Crystal record: CaSmRuH6 (F-43m)

This crystal was built from CaEuRuH6 (F-43m) by replacing Eu by Sm.

The geometry is from PBE (VASP, 520 eV cutoff) under symmetry constraints. Values from the machine-learned potential MACE-MPA-0 follow a separate relaxation.

Computing times, on virtual CPUs of a shared server
Method | k-points | One run
PBE (VASP) | 8×8×8 | 1.9 min on 4 CPUs
r2SCAN (VASP) | 8×8×8 | 7.9 min on 2 CPUs
MACE-MPA-0 | n/a | 1.1 s on 1 CPU
One run is the wall time to compute the 9-atom cell from scratch, at fixed geometry with those k-points, plus any analysis of its bands, orbitals and charges, which differs between methods.

The density of states is a broadened average over interpolated bands, and can be 20% or more from the value at the Fermi level itself. PBE: Without U the 4f levels lie too near the Fermi level. Bulk CaSmRuH6 was computed with parallel spins. At its relaxed geometry under PBE, one antiparallel start ends within 15 meV per magnetic atom, so the true order is left open.

The crystal is cubic (F-43m). Its primitive cell in fractional coordinates:
a, b, c = 5.188, 5.188, 5.188 Å; α, β, γ = 60°, 60°, 60°
H 0.2356 0.2356 0.7644
H 0.7644 0.2356 0.7644
H 0.7644 0.2356 0.2356
H 0.7644 0.7644 0.2356
H 0.2356 0.7644 0.2356
H 0.2356 0.7644 0.7644
Ca 0.75 0.75 0.75
Ru 0 0 0
Sm 0.25 0.25 0.25

At 0 K, MACE-MPA-0 finds no imaginary vibration in a supercell of 72 atoms.

Property | PBE | MACE-MPA-0
Formation energy (eV/atom) | −0.575 | −0.644
Spin moment per atom (μB) | 0.66 | n/a
Volume per atom (Å³) | 10.97 | 10.52
Bulk modulus (GPa) | n/a | 77
Density of states at E_F (states/eV per atom) | 1.02 | n/a

It has no band gap in PBE, and the states at the Fermi level are mainly Sm f.